Relaxed structures: Ta2Nb3N5

Hydrostatic pressure was applied to Ta2Nb3N5. The atoms and the lattice relaxed at each pressure.

Ta2Nb3N5 (C2/m), unstable to distortion according to a learned potential, relaxed in PBEsol:
{"group": "C2/m", "cell": {"a": 10.35, "b": 3.066, "c": 7.585, "beta": 118.89}, "sites": [["N", "2b", 0, 0.5, 0], ["N", "4i", 0.1156, 0, 0.4226], ["N", "4i", 0.2113, 0.5, 0.8042], ["Nb", "2d", 0, 0.5, 0.5], ["Nb", "4i", 0.092, 0, 0.8787], ["Ta", "4i", 0.1834, 0.5, 0.2857]]}

Ta2Nb3N5 (C2/m), at 4 GPa, relaxed in r2SCAN:
{"group": "C2/m", "cell": {"a": 10.385, "b": 3.053, "c": 7.639, "beta": 118.54}, "sites": [["N", "2b", 0, 0.5, 0], ["N", "4i", 0.1191, 0, 0.4291], ["N", "4i", 0.2149, 0.5, 0.8047], ["Nb", "2d", 0, 0.5, 0.5], ["Nb", "4i", 0.09, 0, 0.8737], ["Ta", "4i", 0.178, 0.5, 0.2843]]}

Ta2Nb3N5 (C2/m), at 4 GPa, relaxed in PBEsol:
{"group": "C2/m", "cell": {"a": 10.309, "b": 3.057, "c": 7.55, "beta": 118.9}, "sites": [["N", "2b", 0, 0.5, 0], ["N", "4i", 0.1154, 0, 0.4224], ["N", "4i", 0.211, 0.5, 0.8045], ["Nb", "2d", 0, 0.5, 0.5], ["Nb", "4i", 0.092, 0, 0.8792], ["Ta", "4i", 0.1841, 0.5, 0.286]]}

Ta2Nb3N5 (C2/m), at 8 GPa, relaxed in r2SCAN:
{"group": "C2/m", "cell": {"a": 10.348, "b": 3.044, "c": 7.604, "beta": 118.58}, "sites": [["N", "2b", 0, 0.5, 0], ["N", "4i", 0.1189, 0, 0.4288], ["N", "4i", 0.2146, 0.5, 0.8049], ["Nb", "2d", 0, 0.5, 0.5], ["Nb", "4i", 0.0901, 0, 0.8741], ["Ta", "4i", 0.1786, 0.5, 0.2845]]}

Ta2Nb3N5 (C2/m), at 8 GPa, relaxed in PBEsol:
{"group": "C2/m", "cell": {"a": 10.272, "b": 3.047, "c": 7.52, "beta": 118.93}, "sites": [["N", "2b", 0, 0.5, 0], ["N", "4i", 0.1152, 0, 0.4221], ["N", "4i", 0.2108, 0.5, 0.8047], ["Nb", "2d", 0, 0.5, 0.5], ["Nb", "4i", 0.0921, 0, 0.8795], ["Ta", "4i", 0.1847, 0.5, 0.2862]]}

Ta2Nb3N5 (C2/m), at 12 GPa, relaxed in r2SCAN:
{"group": "C2/m", "cell": {"a": 10.312, "b": 3.034, "c": 7.573, "beta": 118.62}, "sites": [["N", "2b", 0, 0.5, 0], ["N", "4i", 0.1187, 0, 0.4285], ["N", "4i", 0.2144, 0.5, 0.805], ["Nb", "2d", 0, 0.5, 0.5], ["Nb", "4i", 0.0902, 0, 0.8745], ["Ta", "4i", 0.1792, 0.5, 0.2847]]}

Ta2Nb3N5 (C2/m), at 12 GPa, relaxed in PBEsol:
{"group": "C2/m", "cell": {"a": 10.235, "b": 3.038, "c": 7.491, "beta": 118.96}, "sites": [["N", "2b", 0, 0.5, 0], ["N", "4i", 0.115, 0, 0.4217], ["N", "4i", 0.2106, 0.5, 0.8049], ["Nb", "2d", 0, 0.5, 0.5], ["Nb", "4i", 0.0921, 0, 0.8799], ["Ta", "4i", 0.1853, 0.5, 0.2865]]}

Ta2Nb3N5 (C2/m), at 16 GPa, relaxed in r2SCAN:
{"group": "C2/m", "cell": {"a": 10.278, "b": 3.025, "c": 7.544, "beta": 118.66}, "sites": [["N", "2b", 0, 0.5, 0], ["N", "4i", 0.1185, 0, 0.4283], ["N", "4i", 0.2142, 0.5, 0.8052], ["Nb", "2d", 0, 0.5, 0.5], ["Nb", "4i", 0.0903, 0, 0.8748], ["Ta", "4i", 0.1797, 0.5, 0.2849]]}

Ta2Nb3N5 (C2/m), at 16 GPa, relaxed in PBEsol:
{"group": "C2/m", "cell": {"a": 10.201, "b": 3.029, "c": 7.464, "beta": 118.98}, "sites": [["N", "2b", 0, 0.5, 0], ["N", "4i", 0.1148, 0, 0.4214], ["N", "4i", 0.2103, 0.5, 0.805], ["Nb", "2d", 0, 0.5, 0.5], ["Nb", "4i", 0.0921, 0, 0.8802], ["Ta", "4i", 0.1858, 0.5, 0.2867]]}
